Relaxed structures: HfIr3

In HfIr3, every Hf atom was replaced by V, Zr or Nb. Each began in the structure of HfIr3, and the atoms and the lattice relaxed within its symmetry.

HfIr3 (Pm-3m), relaxed in PBEsol (Quantum ESPRESSO):
{"group": "Pm-3m", "cell": {"a": 3.921}, "sites": [["Hf", "1a", 0, 0, 0], ["Ir", "3c", 0, 0.5, 0.5]]}

HfIr3 (Pm-3m), relaxed in LDA (VASP):
{"group": "Pm-3m", "cell": {"a": 3.906}, "sites": [["Hf", "1a", 0, 0, 0], ["Ir", "3c", 0, 0.5, 0.5]]}

HfIr3 (Pm-3m), relaxed in r2SCAN+rVV10 (VASP):
{"group": "Pm-3m", "cell": {"a": 3.935}, "sites": [["Hf", "1a", 0, 0, 0], ["Ir", "3c", 0, 0.5, 0.5]]}

VIr3 (Pm-3m), relaxed in LDA (VASP):
{"group": "Pm-3m", "cell": {"a": 3.784}, "sites": [["Ir", "3c", 0, 0.5, 0.5], ["V", "1a", 0, 0, 0]]}

VIr3 (Pm-3m), relaxed in r2SCAN+rVV10 (VASP):
{"group": "Pm-3m", "cell": {"a": 3.81}, "sites": [["Ir", "3c", 0, 0.5, 0.5], ["V", "1a", 0, 0, 0]]}

VIr3 (Pm-3m), relaxed in optB88-vdW (SIESTA):
{"group": "Pm-3m", "cell": {"a": 3.835}, "sites": [["Ir", "3c", 0, 0.5, 0.5], ["V", "1a", 0, 0, 0]]}

ZrIr3 (Pm-3m), relaxed in LDA (VASP):
{"group": "Pm-3m", "cell": {"a": 3.921}, "sites": [["Ir", "3c", 0, 0.5, 0.5], ["Zr", "1a", 0, 0, 0]]}

ZrIr3 (Pm-3m), relaxed in r2SCAN+rVV10 (VASP):
{"group": "Pm-3m", "cell": {"a": 3.952}, "sites": [["Ir", "3c", 0, 0.5, 0.5], ["Zr", "1a", 0, 0, 0]]}

NbIr3 (Pm-3m), relaxed in LDA (VASP):
{"group": "Pm-3m", "cell": {"a": 3.878}, "sites": [["Ir", "3c", 0, 0.5, 0.5], ["Nb", "1a", 0, 0, 0]]}

NbIr3 (Pm-3m), relaxed in r2SCAN+rVV10 (VASP):
{"group": "Pm-3m", "cell": {"a": 3.906}, "sites": [["Ir", "3c", 0, 0.5, 0.5], ["Nb", "1a", 0, 0, 0]]}

NbIr3 (Pm-3m), held on the lattice of HfIr3, relaxed in PBEsol (Quantum ESPRESSO):
{"group": "Pm-3m", "cell": {"a": 3.921}, "sites": [["Ir", "3c", 0, 0.5, 0.5], ["Nb", "1a", 0, 0, 0]]}

NbIr3 (Pm-3m), held on the lattice of HfIr3, relaxed in LDA (VASP):
{"group": "Pm-3m", "cell": {"a": 3.906}, "sites": [["Ir", "3c", 0, 0.5, 0.5], ["Nb", "1a", 0, 0, 0]]}

NbIr3 (Pm-3m), held on the lattice of HfIr3, relaxed in r2SCAN+rVV10 (VASP):
{"group": "Pm-3m", "cell": {"a": 3.935}, "sites": [["Ir", "3c", 0, 0.5, 0.5], ["Nb", "1a", 0, 0, 0]]}

NbIr3 (Pm-3m), held on the lattice of HfIr3, relaxed in optB88-vdW (SIESTA):
{"group": "Pm-3m", "cell": {"a": 3.97}, "sites": [["Ir", "3c", 0, 0.5, 0.5], ["Nb", "1a", 0, 0, 0]]}
